Relaxed structures: LuAl3C3

One point defect at a time was put into LuAl3C3: Al vacancy (3-fold site); Lu vacancy. The perfect cell has 56 atoms. Its lattice was held, and the atoms relaxed.

LuAl3C3 (P63/mmc), relaxed in r2SCAN+D3(BJ)-ATM:
{"group": "P6_3/mmc", "cell": {"a": 3.38, "c": 16.989}, "sites": [["Al", "2d", "1/3", "2/3", 0.75], ["Al", "4f", "1/3", "2/3", 0.1323], ["C", "2c", "1/3", "2/3", 0.25], ["C", "4f", "1/3", "2/3", 0.5906], ["Lu", "2a", 0, 0, 0]]}

A neutral Al vacancy (3-fold site) in LuAl3C3 (P63/mmc), 56-atom cell, spin-polarized, relaxed in r2SCAN:
{"group": "P-6m2", "cell": {"a": 6.776, "c": 17.042}, "sites": [["Al", "1f", "2/3", "1/3", 0.5], ["Al", "2g", 0, 0, 0.3819], ["Al", "2i", "2/3", "1/3", 0.1187], ["Al", "3j", 0.5023, 0.0047, 0], ["Al", "3k", 0.1667, 0.3335, 0.5], ["Al", "6n", 0.0011, 0.5005, 0.3819], ["Al", "6n", 0.1618, 0.3235, 0.1155], ["C", "1b", 0, 0, 0.5], ["C", "1e", "2/3", "1/3", 0], ["C", "2g", 0, 0, 0.1646], ["C", "2i", "2/3", "1/3", 0.3415], ["C", "3j", 0.1748, 0.3495, 0], ["C", "3k", 0.0001, 0.5001, 0.5], ["C", "6n", 0.1668, 0.3336, 0.3409], ["C", "6n", 0.5004, 0.0008, 0.1602], ["Lu", "2h", "1/3", "2/3", 0.2467], ["Lu", "6n", 0.3332, 0.1666, 0.2497]]}

A neutral Al vacancy (3-fold site) in LuAl3C3 (P63/mmc), 56-atom cell, spin-polarized, relaxed in PBEsol:
{"group": "P-6m2", "cell": {"a": 6.766, "c": 16.964}, "sites": [["Al", "1d", "1/3", "2/3", 0.5], ["Al", "2h", "1/3", "2/3", 0.1191], ["Al", "2i", "2/3", "1/3", 0.381], ["Al", "3j", 0.1682, 0.3364, 0], ["Al", "3k", 0.3333, 0.1666, 0.5], ["Al", "6n", 0.166, 0.3321, 0.3811], ["Al", "6n", 0.3443, 0.1722, 0.1159], ["C", "1c", "1/3", "2/3", 0], ["C", "1f", "2/3", "1/3", 0.5], ["C", "2h", "1/3", "2/3", 0.3406], ["C", "2i", "2/3", "1/3", 0.1666], ["C", "3j", 0.3218, 0.1609, 0], ["C", "3k", 0.1666, 0.3332, 0.5], ["C", "6n", 0.1669, 0.3338, 0.1611], ["C", "6n", 0.333, 0.1665, 0.3399], ["Lu", "2g", 0, 0, 0.2464], ["Lu", "6n", 0.0002, 0.5001, 0.2497]]}

A neutral Al vacancy (3-fold site) in LuAl3C3 (P63/mmc), 56-atom cell, spin-polarized, relaxed in r2SCAN+D3(BJ)-ATM:
{"group": "P-6m2", "cell": {"a": 6.759, "c": 16.989}, "sites": [["Al", "1d", "1/3", "2/3", 0.5], ["Al", "2h", "1/3", "2/3", 0.1186], ["Al", "2i", "2/3", "1/3", 0.3819], ["Al", "3j", 0.169, 0.3379, 0], ["Al", "3k", 0.3332, 0.1666, 0.5], ["Al", "6n", 0.1661, 0.3323, 0.3819], ["Al", "6n", 0.3433, 0.1717, 0.1155], ["C", "1c", "1/3", "2/3", 0], ["C", "1f", "2/3", "1/3", 0.5], ["C", "2h", "1/3", "2/3", 0.3416], ["C", "2i", "2/3", "1/3", 0.1647], ["C", "3j", 0.318, 0.159, 0], ["C", "3k", 0.1666, 0.3332, 0.5], ["C", "6n", 0.167, 0.3341, 0.1602], ["C", "6n", 0.333, 0.1665, 0.3409], ["Lu", "2g", 0, 0, 0.2468], ["Lu", "6n", 0.5, 0, 0.2497]]}

A neutral Lu vacancy in LuAl3C3 (P63/mmc), 56-atom cell, relaxed in r2SCAN:
{"group": "P-3m1", "cell": {"a": 6.776, "c": 17.042}, "sites": [["Al", "2d", "1/3", "2/3", 0.1328], ["Al", "2d", "1/3", "2/3", 0.3668], ["Al", "2d", "1/3", "2/3", 0.7671], ["Al", "6i", 0.1568, 0.3137, 0.8745], ["Al", "6i", 0.1672, 0.3345, 0.2398], ["Al", "6i", 0.1677, 0.3354, 0.6354], ["C", "2d", "1/3", "2/3", 0.2512], ["C", "2d", "1/3", "2/3", 0.5885], ["C", "2d", "1/3", "2/3", 0.91], ["C", "6i", 0.1664, 0.3327, 0.411], ["C", "6i", 0.1669, 0.3337, 0.7531], ["C", "6i", 0.1723, 0.3446, 0.096], ["Lu", "1b", 0, 0, 0.5], ["Lu", "3e", 0, 0.5, 0], ["Lu", "3f", 0, 0.5, 0.5]]}

A neutral Lu vacancy in LuAl3C3 (P63/mmc), 56-atom cell, relaxed in PBEsol:
{"group": "P-3m1", "cell": {"a": 6.766, "c": 16.964}, "sites": [["Al", "2d", "1/3", "2/3", 0.1321], ["Al", "2d", "1/3", "2/3", 0.3677], ["Al", "2d", "1/3", "2/3", 0.7677], ["Al", "6i", 0.1565, 0.3129, 0.8754], ["Al", "6i", 0.1671, 0.3343, 0.2406], ["Al", "6i", 0.168, 0.3359, 0.6346], ["C", "2d", "1/3", "2/3", 0.2513], ["C", "2d", "1/3", "2/3", 0.5873], ["C", "2d", "1/3", "2/3", 0.9104], ["C", "6i", 0.1663, 0.3326, 0.4119], ["C", "6i", 0.1669, 0.3338, 0.7531], ["C", "6i", 0.1725, 0.345, 0.0943], ["Lu", "1b", 0, 0, 0.5], ["Lu", "3e", 0, 0.5, 0], ["Lu", "3f", 0, 0.5, 0.5]]}

A neutral Lu vacancy in LuAl3C3 (P63/mmc), 56-atom cell, relaxed in r2SCAN+D3(BJ)-ATM:
{"group": "P-3m1", "cell": {"a": 6.759, "c": 16.989}, "sites": [["Al", "2d", "1/3", "2/3", 0.1327], ["Al", "2d", "1/3", "2/3", 0.3668], ["Al", "2d", "1/3", "2/3", 0.7674], ["Al", "6i", 0.1567, 0.3134, 0.8745], ["Al", "6i", 0.1672, 0.3344, 0.2399], ["Al", "6i", 0.1678, 0.3356, 0.6354], ["C", "2d", "1/3", "2/3", 0.2512], ["C", "2d", "1/3", "2/3", 0.5885], ["C", "2d", "1/3", "2/3", 0.9099], ["C", "6i", 0.1663, 0.3327, 0.411], ["C", "6i", 0.1669, 0.3337, 0.7531], ["C", "6i", 0.1723, 0.3446, 0.0957], ["Lu", "1b", 0, 0, 0.5], ["Lu", "3e", 0, 0.5, 0], ["Lu", "3f", 0, 0.5, 0.5]]}
